Relaxed structures: NbOBrI2

Biaxial strain was applied to NbOBrI2 in the (010) plane. Positive strain is tensile. Indices refer to the conventional cell of the ordered crystal (C2/m). The atoms and the rest of the lattice relaxed, so that the only stress is the imposed one.

NbOBrI2 (C2/m), relaxed in rev-vdW-DF2 (VASP):
{"group": "C2/m", "cell": {"a": 14.023, "b": 3.861, "c": 12.163, "beta": 117.72}, "sites": [["Br", "4i", 0.1793, 0.5, 0.7175], ["I", "4i", 0.1007, 0, 0.4063], ["I", "4i", 0.109, 0, 0.9518], ["Nb", "4i", 0.1234, 0, 0.2002], ["O", "4i", 0.1155, 0.5, 0.1902]]}

NbOBrI2 (C2/m), -1% biaxial strain in the (010) plane, relaxed in r2SCAN+D3(BJ) (VASP):
{"group": "C2/m", "cell": {"a": 13.995, "b": 3.851, "c": 12.086, "beta": 117.69}, "sites": [["Br", "4i", 0.18, 0.5, 0.7164], ["I", "4i", 0.0995, 0, 0.4061], ["I", "4i", 0.1091, 0, 0.9516], ["Nb", "4i", 0.1234, 0, 0.2006], ["O", "4i", 0.1152, 0.5, 0.1899]]}

NbOBrI2 (C2/m), -1% biaxial strain in the (010) plane, relaxed in rev-vdW-DF2 (VASP):
{"group": "C2/m", "cell": {"a": 13.883, "b": 3.863, "c": 12.04, "beta": 117.71}, "sites": [["Br", "4i", 0.1764, 0.5, 0.7158], ["I", "4i", 0.1017, 0, 0.4093], ["I", "4i", 0.11, 0, 0.9509], ["Nb", "4i", 0.1243, 0, 0.2011], ["O", "4i", 0.1165, 0.5, 0.1912]]}

NbOBrI2 (C2/m), -0.5% biaxial strain in the (010) plane, relaxed in r2SCAN+D3(BJ) (VASP):
{"group": "C2/m", "cell": {"a": 14.066, "b": 3.85, "c": 12.147, "beta": 117.69}, "sites": [["Br", "4i", 0.1815, 0.5, 0.7172], ["I", "4i", 0.099, 0, 0.4046], ["I", "4i", 0.1087, 0, 0.952], ["Nb", "4i", 0.1229, 0, 0.2001], ["O", "4i", 0.1145, 0.5, 0.1894]]}

NbOBrI2 (C2/m), -0.5% biaxial strain in the (010) plane, relaxed in rev-vdW-DF2 (VASP):
{"group": "C2/m", "cell": {"a": 13.953, "b": 3.862, "c": 12.101, "beta": 117.71}, "sites": [["Br", "4i", 0.1779, 0.5, 0.7167], ["I", "4i", 0.1011, 0, 0.4078], ["I", "4i", 0.1095, 0, 0.9514], ["Nb", "4i", 0.1238, 0, 0.2008], ["O", "4i", 0.1159, 0.5, 0.1909]]}

NbOBrI2 (C2/m), +0.5% biaxial strain in the (010) plane, relaxed in r2SCAN+D3(BJ) (VASP):
{"group": "C2/m", "cell": {"a": 14.207, "b": 3.848, "c": 12.269, "beta": 117.69}, "sites": [["Br", "4i", 0.1844, 0.5, 0.7189], ["I", "4i", 0.098, 0, 0.4016], ["I", "4i", 0.1078, 0, 0.9529], ["Nb", "4i", 0.1218, 0, 0.199], ["O", "4i", 0.1134, 0.5, 0.1882]]}

NbOBrI2 (C2/m), +0.5% biaxial strain in the (010) plane, relaxed in rev-vdW-DF2 (VASP):
{"group": "C2/m", "cell": {"a": 14.093, "b": 3.859, "c": 12.222, "beta": 117.71}, "sites": [["Br", "4i", 0.1808, 0.5, 0.7184], ["I", "4i", 0.1001, 0, 0.4048], ["I", "4i", 0.1086, 0, 0.9522], ["Nb", "4i", 0.1229, 0, 0.1997], ["O", "4i", 0.1149, 0.5, 0.1896]]}

NbOBrI2 (C2/m), +1% biaxial strain in the (010) plane, relaxed in r2SCAN+D3(BJ) (VASP):
{"group": "C2/m", "cell": {"a": 14.278, "b": 3.847, "c": 12.33, "beta": 117.69}, "sites": [["Br", "4i", 0.1858, 0.5, 0.7199], ["I", "4i", 0.0976, 0, 0.4], ["I", "4i", 0.1073, 0, 0.9533], ["Nb", "4i", 0.1214, 0, 0.1984], ["O", "4i", 0.1129, 0.5, 0.1877]]}

NbOBrI2 (C2/m), +1% biaxial strain in the (010) plane, relaxed in rev-vdW-DF2 (VASP):
{"group": "C2/m", "cell": {"a": 14.163, "b": 3.859, "c": 12.283, "beta": 117.71}, "sites": [["Br", "4i", 0.1823, 0.5, 0.7194], ["I", "4i", 0.0996, 0, 0.4033], ["I", "4i", 0.1081, 0, 0.9526], ["Nb", "4i", 0.1224, 0, 0.1992], ["O", "4i", 0.1143, 0.5, 0.1892]]}

NbOBrI2 (C2/m), +1% biaxial strain in the (010) plane, other dimensions held, relaxed in r2SCAN+D3(BJ) (VASP):
{"group": "C2/m", "cell": {"a": 14.278, "b": 3.849, "c": 12.33, "beta": 117.69}, "sites": [["Br", "4i", 0.186, 0.5, 0.7199], ["I", "4i", 0.0974, 0, 0.4], ["I", "4i", 0.1074, 0, 0.9533], ["Nb", "4i", 0.1213, 0, 0.1984], ["O", "4i", 0.1129, 0.5, 0.1877]]}

NbOBrI2 (C2/m), +1% biaxial strain in the (010) plane, other dimensions held, relaxed in rev-vdW-DF2 (VASP):
{"group": "C2/m", "cell": {"a": 14.163, "b": 3.861, "c": 12.283, "beta": 117.71}, "sites": [["Br", "4i", 0.1823, 0.5, 0.7195], ["I", "4i", 0.0996, 0, 0.4033], ["I", "4i", 0.1081, 0, 0.9527], ["Nb", "4i", 0.1223, 0, 0.1992], ["O", "4i", 0.1143, 0.5, 0.1893]]}
